Crystal record: Cs2TeO4 (I4/mmm)

Cs2TeO4 was built from Rb2TeO4 (I4/mmm) by replacing Rb by Cs.

How was it computed?
HSE06: hybrid DFT (VASP), gave the structure
r2SCAN: meta-GGA DFT (VASP), relaxed for itself
MACE-MPA-0: machine-learned potential, relaxed for itself

Computing times, on virtual CPUs of a shared Intel Xeon server
Method | k-points | One run
HSE06 (VASP) | 4×4×4 | 7.6 min on 8 CPUs
r2SCAN (VASP) | 6×6×6 | 1.9 min on 1 CPU
LAK (VASP) | 6×6×6 | 2.6 min on 1 CPU
mBEEF (VASP) | 6×6×6 | 2.4 min on 1 CPU
PBEsol0 (VASP) | 3×3×3 | 1.8 min on 2 CPUs
MACE-MPA-0 | n/a | under 1 s on 1 CPU
One run is the wall time to compute the 7-atom cell from scratch, at fixed geometry with those k-points, plus any analysis of its bands, orbitals and charges, which differs between methods. Semilocal runs correct the energies, forces and stresses of HSE06 (VASP) for a coarse k-mesh, and a single run's time leaves them out.

Spin-orbit coupling is left out of the properties listed below, though the crystal holds Te. The HSE06 k-mesh is coarse, which can put its gap about 0.05 eV off.

Where are the atoms?
The crystal is tetragonal (I4/mmm). Its primitive cell in extended XYZ format, in Å:
7
Lattice="-4.0187 0 0 0 4.0187 0 2.0094 -2.0094 -8.1392" pbc="T T T"
O 0 2.009 0
O -2.009 0 0
O -2.009 2.009 -6.299
O 0 0 -1.84
Cs -2.009 2.009 -2.501
Cs 0 0 -5.638
Te 0 0 0

What does the calculation predict?
Property | HSE06 | r2SCAN | MACE-MPA-0
Band gap (eV) | 2.77 | 1.55 | n/a
Formation energy (eV/atom) | −1.312 | −1.494 | −1.445
Volume per atom (Å³) | 18.78 | 18.25 | 20.23
Bulk modulus (GPa) | n/a | n/a | 32
Harmonic-mean electron mass (m_e) | n/a | 0.734 | n/a
Harmonic-mean hole mass (m_e) | n/a | 1.72 | n/a

In HSE06 the gap is indirect; the valence edge is mainly O p; the conduction edge is mainly O p and Te s. In VASP, PBEsol gives a band gap of 0.95 eV (while in Quantum ESPRESSO it gives 0.85 eV). PBEsol in the program Quantum ESPRESSO disagrees on the band gap, giving 0.85 eV.

What is known of its stability?
At 0 K, PBEsol in the program Quantum ESPRESSO finds no imaginary vibration at the zone centre.